Relaxed structures: MgCd2ZnTe4

Biaxial strain was applied to MgCd2ZnTe4 in the (0001) plane. Positive strain is tensile. The atoms and the rest of the lattice relaxed, so that the only stress is the imposed one.

MgCd2ZnTe4 (R3m), relaxed in r2SCAN (VASP):
{"group": "R3m", "cell": {"a": 4.538, "c": 89.3}, "sites": [["Cd", "3a", 0, 0, 0.1225], ["Cd", "3a", 0, 0, 0.2506], ["Cd", "3a", 0, 0, 0.4989], ["Cd", "3a", 0, 0, 0.6271], ["Mg", "3a", 0, 0, 0.375], ["Mg", "3a", 0, 0, 0.8751], ["Te", "3a", 0, 0, 0.0907], ["Te", "3a", 0, 0, 0.2189], ["Te", "3a", 0, 0, 0.3437], ["Te", "3a", 0, 0, 0.4673], ["Te", "3a", 0, 0, 0.5954], ["Te", "3a", 0, 0, 0.7189], ["Te", "3a", 0, 0, 0.8439], ["Te", "3a", 0, 0, 0.9719], ["Zn", "3a", 0, 0, 0.0015], ["Zn", "3a", 0, 0, 0.7487]]}

MgCd2ZnTe4 (R3m), -0.75% biaxial strain in the (0001) plane, relaxed in r2SCAN (VASP):
{"group": "R3m", "cell": {"a": 4.503, "c": 89.815}, "sites": [["Cd", "3a", 0, 0, 0.373], ["Cd", "3a", 0, 0, 0.5012], ["Cd", "3a", 0, 0, 0.7495], ["Cd", "3a", 0, 0, 0.8777], ["Mg", "3a", 0, 0, 0.125], ["Mg", "3a", 0, 0, 0.6251], ["Te", "3a", 0, 0, 0.028], ["Te", "3a", 0, 0, 0.156], ["Te", "3a", 0, 0, 0.281], ["Te", "3a", 0, 0, 0.4044], ["Te", "3a", 0, 0, 0.5326], ["Te", "3a", 0, 0, 0.6563], ["Te", "3a", 0, 0, 0.781], ["Te", "3a", 0, 0, 0.9092], ["Zn", "3a", 0, 0, 0.2514], ["Zn", "3a", 0, 0, 0.9985]]}

MgCd2ZnTe4 (R3m), -0.75% biaxial strain in the (0001) plane, relaxed in PBEsol (VASP):
{"group": "R3m", "cell": {"a": 4.469, "c": 89.15}, "sites": [["Cd", "3a", 0, 0, 0.1224], ["Cd", "3a", 0, 0, 0.2506], ["Cd", "3a", 0, 0, 0.4987], ["Cd", "3a", 0, 0, 0.627], ["Mg", "3a", 0, 0, 0.3748], ["Mg", "3a", 0, 0, 0.875], ["Te", "3a", 0, 0, 0.0909], ["Te", "3a", 0, 0, 0.2192], ["Te", "3a", 0, 0, 0.3435], ["Te", "3a", 0, 0, 0.4673], ["Te", "3a", 0, 0, 0.5956], ["Te", "3a", 0, 0, 0.7192], ["Te", "3a", 0, 0, 0.8438], ["Te", "3a", 0, 0, 0.9719], ["Zn", "3a", 0, 0, 0.0013], ["Zn", "3a", 0, 0, 0.7488]]}

MgCd2ZnTe4 (R3m), -1.5% biaxial strain in the (0001) plane, relaxed in r2SCAN (VASP):
{"group": "R3m", "cell": {"a": 4.469, "c": 90.328}, "sites": [["Cd", "3a", 0, 0, 0.3731], ["Cd", "3a", 0, 0, 0.5013], ["Cd", "3a", 0, 0, 0.7496], ["Cd", "3a", 0, 0, 0.8779], ["Mg", "3a", 0, 0, 0.125], ["Mg", "3a", 0, 0, 0.6252], ["Te", "3a", 0, 0, 0.0278], ["Te", "3a", 0, 0, 0.1559], ["Te", "3a", 0, 0, 0.2809], ["Te", "3a", 0, 0, 0.4043], ["Te", "3a", 0, 0, 0.5325], ["Te", "3a", 0, 0, 0.6562], ["Te", "3a", 0, 0, 0.7809], ["Te", "3a", 0, 0, 0.9092], ["Zn", "3a", 0, 0, 0.2515], ["Zn", "3a", 0, 0, 0.9986]]}

MgCd2ZnTe4 (R3m), -1.5% biaxial strain in the (0001) plane, relaxed in PBEsol (VASP):
{"group": "R3m", "cell": {"a": 4.435, "c": 89.691}, "sites": [["Cd", "3a", 0, 0, 0.3731], ["Cd", "3a", 0, 0, 0.5015], ["Cd", "3a", 0, 0, 0.7495], ["Cd", "3a", 0, 0, 0.8778], ["Mg", "3a", 0, 0, 0.1251], ["Mg", "3a", 0, 0, 0.6253], ["Te", "3a", 0, 0, 0.028], ["Te", "3a", 0, 0, 0.1562], ["Te", "3a", 0, 0, 0.2807], ["Te", "3a", 0, 0, 0.4043], ["Te", "3a", 0, 0, 0.5326], ["Te", "3a", 0, 0, 0.6564], ["Te", "3a", 0, 0, 0.7806], ["Te", "3a", 0, 0, 0.909], ["Zn", "3a", 0, 0, 0.2513], ["Zn", "3a", 0, 0, 0.9987]]}

MgCd2ZnTe4 (R3m), -2.25% biaxial strain in the (0001) plane, relaxed in r2SCAN (VASP):
{"group": "R3m", "cell": {"a": 4.435, "c": 90.835}, "sites": [["Cd", "3a", 0, 0, 0.122], ["Cd", "3a", 0, 0, 0.2503], ["Cd", "3a", 0, 0, 0.4985], ["Cd", "3a", 0, 0, 0.6268], ["Mg", "3a", 0, 0, 0.3747], ["Mg", "3a", 0, 0, 0.8748], ["Te", "3a", 0, 0, 0.0909], ["Te", "3a", 0, 0, 0.2193], ["Te", "3a", 0, 0, 0.3439], ["Te", "3a", 0, 0, 0.4675], ["Te", "3a", 0, 0, 0.5958], ["Te", "3a", 0, 0, 0.7192], ["Te", "3a", 0, 0, 0.8442], ["Te", "3a", 0, 0, 0.9723], ["Zn", "3a", 0, 0, 0.0013], ["Zn", "3a", 0, 0, 0.7484]]}

MgCd2ZnTe4 (R3m), -2.25% biaxial strain in the (0001) plane, relaxed in PBEsol (VASP):
{"group": "R3m", "cell": {"a": 4.402, "c": 90.229}, "sites": [["Cd", "3a", 0, 0, 0.3732], ["Cd", "3a", 0, 0, 0.5016], ["Cd", "3a", 0, 0, 0.7496], ["Cd", "3a", 0, 0, 0.878], ["Mg", "3a", 0, 0, 0.1253], ["Mg", "3a", 0, 0, 0.6254], ["Te", "3a", 0, 0, 0.0278], ["Te", "3a", 0, 0, 0.1561], ["Te", "3a", 0, 0, 0.2805], ["Te", "3a", 0, 0, 0.4041], ["Te", "3a", 0, 0, 0.5325], ["Te", "3a", 0, 0, 0.6563], ["Te", "3a", 0, 0, 0.7805], ["Te", "3a", 0, 0, 0.909], ["Zn", "3a", 0, 0, 0.2514], ["Zn", "3a", 0, 0, 0.9988]]}

MgCd2ZnTe4 (R3m), -2.25% biaxial strain in the (0001) plane, other dimensions held, relaxed in r2SCAN (VASP):
{"group": "R3m", "cell": {"a": 4.435, "c": 89.294}, "sites": [["Cd", "3a", 0, 0, 0.1221], ["Cd", "3a", 0, 0, 0.2504], ["Cd", "3a", 0, 0, 0.4987], ["Cd", "3a", 0, 0, 0.627], ["Mg", "3a", 0, 0, 0.3748], ["Mg", "3a", 0, 0, 0.875], ["Te", "3a", 0, 0, 0.0907], ["Te", "3a", 0, 0, 0.2191], ["Te", "3a", 0, 0, 0.3438], ["Te", "3a", 0, 0, 0.4674], ["Te", "3a", 0, 0, 0.5957], ["Te", "3a", 0, 0, 0.719], ["Te", "3a", 0, 0, 0.8441], ["Te", "3a", 0, 0, 0.9722], ["Zn", "3a", 0, 0, 0.0015], ["Zn", "3a", 0, 0, 0.7485]]}

MgCd2ZnTe4 (R3m), -2.25% biaxial strain in the (0001) plane, other dimensions held, relaxed in PBEsol (VASP):
{"group": "R3m", "cell": {"a": 4.402, "c": 88.624}, "sites": [["Cd", "3a", 0, 0, 0.3731], ["Cd", "3a", 0, 0, 0.5015], ["Cd", "3a", 0, 0, 0.7495], ["Cd", "3a", 0, 0, 0.8779], ["Mg", "3a", 0, 0, 0.1251], ["Mg", "3a", 0, 0, 0.6253], ["Te", "3a", 0, 0, 0.0279], ["Te", "3a", 0, 0, 0.1561], ["Te", "3a", 0, 0, 0.2807], ["Te", "3a", 0, 0, 0.4043], ["Te", "3a", 0, 0, 0.5326], ["Te", "3a", 0, 0, 0.6564], ["Te", "3a", 0, 0, 0.7807], ["Te", "3a", 0, 0, 0.9092], ["Zn", "3a", 0, 0, 0.2512], ["Zn", "3a", 0, 0, 0.9986]]}
